Relaxed structures: Fe2Si

In Fe2Si, one Si atom in 9 was replaced by Ga, Ge or Sb. All runs used one cell of 27 atoms, in which the atoms and the lattice relaxed.

Ga substituting for Si in Fe2Si (I4/mmm), 1 in 9, spin-polarized, relaxed in PBEsol:
{"group": "I4/mmm", "cell": {"a": 7.994, "c": 8.846}, "sites": [["Fe", "4e", 0, 0, 0.3366], ["Fe", "16m", 0.1698, 0.1698, 0.1641], ["Fe", "16n", 0, 0.3344, 0.3396], ["Ga", "2a", 0, 0, 0], ["Si", "8h", 0.1659, 0.1659, 0.5], ["Si", "8i", 0, 0.3331, 0]]}

Ge substituting for Si in Fe2Si (I4/mmm), 1 in 9, spin-polarized, relaxed in PBEsol:
{"group": "I4/mmm", "cell": {"a": 8.022, "c": 8.795}, "sites": [["Fe", "4e", 0, 0, 0.3381], ["Fe", "16m", 0.1688, 0.1688, 0.1619], ["Fe", "16n", 0, 0.3331, 0.3386], ["Ge", "2a", 0, 0, 0], ["Si", "8h", 0.166, 0.166, 0.5], ["Si", "8i", 0, 0.3362, 0]]}

Sb substituting for Si in Fe2Si (I4/mmm), 1 in 9, spin-polarized, relaxed in PBEsol:
{"group": "I4/mmm", "cell": {"a": 8.605, "c": 8.053}, "sites": [["Fe", "4e", 0, 0, 0.3284], ["Fe", "16m", 0.1771, 0.1771, 0.16], ["Fe", "16n", 0, 0.3294, 0.3323], ["Sb", "2a", 0, 0, 0], ["Si", "8h", 0.1575, 0.1575, 0.5], ["Si", "8i", 0, 0.3464, 0]]}
